Relaxed structures: RuCo5

Biaxial strain was applied to RuCo5 in the (100) plane. Positive strain is tensile. Indices refer to the conventional cell of the ordered crystal (C2/m). On the cubic axes of the simpler crystal in which Co and Ru aren't told apart, (100) is of the type {111}. The atoms and the rest of the lattice relaxed, so that the only stress is the imposed one.

RuCo5 (C2/m), -1% biaxial strain in the (100) plane, spin-polarized, relaxed in PBEsol (VASP):
{"group": "C2/m", "cell": {"a": 12.956, "b": 2.468, "c": 4.281, "beta": 109.22}, "sites": [["Co", "2b", 0, 0.5, 0], ["Co", "4i", 0.1687, 0, 0.3309], ["Co", "4i", 0.17, 0.5, 0.8398], ["Ru", "2c", 0, 0, 0.5]]}

RuCo5 (C2/m), -2% biaxial strain in the (100) plane, spin-polarized, relaxed in PBEsol (VASP):
{"group": "C2/m", "cell": {"a": 12.983, "b": 2.443, "c": 4.237, "beta": 108.92}, "sites": [["Co", "2b", 0, 0.5, 0], ["Co", "4i", 0.1686, 0, 0.3313], ["Co", "4i", 0.17, 0.5, 0.8396], ["Ru", "2c", 0, 0, 0.5]]}

RuCo5 (C2/m), -3% biaxial strain in the (100) plane, spin-polarized, relaxed in PBEsol (VASP):
{"group": "C2/m", "cell": {"a": 13.012, "b": 2.418, "c": 4.194, "beta": 108.62}, "sites": [["Co", "2b", 0, 0.5, 0], ["Co", "4i", 0.1685, 0, 0.3317], ["Co", "4i", 0.17, 0.5, 0.8392], ["Ru", "2c", 0, 0, 0.5]]}

RuCo5 (C2/m), -3% biaxial strain in the (100) plane, other dimensions held, spin-polarized, relaxed in PBEsol (VASP):
{"group": "C2/m", "cell": {"a": 12.886, "b": 2.418, "c": 4.194, "beta": 108.98}, "sites": [["Co", "2b", 0, 0.5, 0], ["Co", "4i", 0.1684, 0, 0.005], ["Co", "4i", 0.1699, 0.5, 0.5003], ["Ru", "2c", 0, 0, 0.5]]}
